Relaxed structures: BiSc3Se2Te3S

One point defect at a time was put into a sheet of BiSc3Se2Te3S: Se vacancy (next to 2 Bi and 4 Sc); Sc vacancy (next to 3 Se and 3 Te); Te vacancy (next to 3 Sc). The perfect cell has 20 atoms. Its lattice was held, and the atoms relaxed.

A neutral Se vacancy (next to 2 Bi and 4 Sc) in a sheet of BiSc3Se2Te3S, 20-atom cell, relaxed in PBE:
19
Lattice="4.0294 7.094 0 -8.0587 0 0 0 0 19.8077" pbc="T T F"
Te -2.015 1.335 6.543
Te -6.044 1.198 6.568
Te -4.032 4.513 6.59
Te 0.003 4.513 6.59
Sc -6.044 3.346 8.24
Bi 0.231 6.869 8.275
Bi 3.798 6.869 8.275
Sc -2.015 3.618 8.446
Se -4.026 2.546 10.093
Se -0.004 2.546 10.093
Se -2.015 5.781 10.228
Sc -6.044 1.417 11.766
Sc -2.015 1.479 11.787
Sc -3.892 4.639 11.924
Sc -0.138 4.639 11.924
S 2.015 3.687 12.818
S -2.015 3.549 13.131
Te -3.997 0.077 13.239
Te -0.032 0.077 13.239

A neutral Sc vacancy (next to 3 Se and 3 Te) in a sheet of BiSc3Se2Te3S, 20-atom cell, spin-polarized, relaxed in PBE (doubtful: the cell, or its vacuum, may be too small for this result):
19
Lattice="4.0294 7.094 0 -8.0587 0 0 0 0 19.8077" pbc="T T F"
Te -2.015 1.264 6.443
Te -3.427 4.581 6.386
Te -0.602 4.581 6.386
Te -6.044 1.544 6.457
Bi -3.954 7.084 8.042
Bi -0.075 7.084 8.042
Sc -2.015 3.423 8.716
Se -3.981 2.338 10.141
Se -0.048 2.338 10.141
Se -2.015 5.725 10.163
Se 2.015 6.009 10.36
Sc -2.015 1.283 11.835
Sc -6.044 1.361 11.756
Sc -4.051 4.632 11.853
Sc 0.021 4.632 11.853
S -6.044 3.497 12.942
S -2.015 3.552 12.95
Te -3.927 7.061 13.475
Te -0.102 7.061 13.475

A neutral Te vacancy (next to 3 Sc) in a sheet of BiSc3Se2Te3S, 20-atom cell, relaxed in PBE:
19
Lattice="4.0294 7.094 0 -8.0587 0 0 0 0 19.8077" pbc="T T F"
Te -6.041 1.459 6.489
Te -2.018 1.459 6.489
Te -4.029 4.461 6.599
Te 0 4.527 6.661
Bi -4.029 6.985 7.935
Bi 0 7.058 8.037
Sc -2.036 3.629 8.561
Sc 2.036 3.629 8.561
Se 0 2.398 9.987
Se -4.029 2.401 10.178
Se -1.963 5.863 10.34
Se 1.963 5.863 10.34
Sc -6.237 1.386 11.673
Sc -1.821 1.386 11.673
Sc 0 4.401 11.771
Sc -4.029 4.638 11.884
S -6.058 3.471 12.99
S -2.001 3.471 12.99
Te 0 0.032 13.416
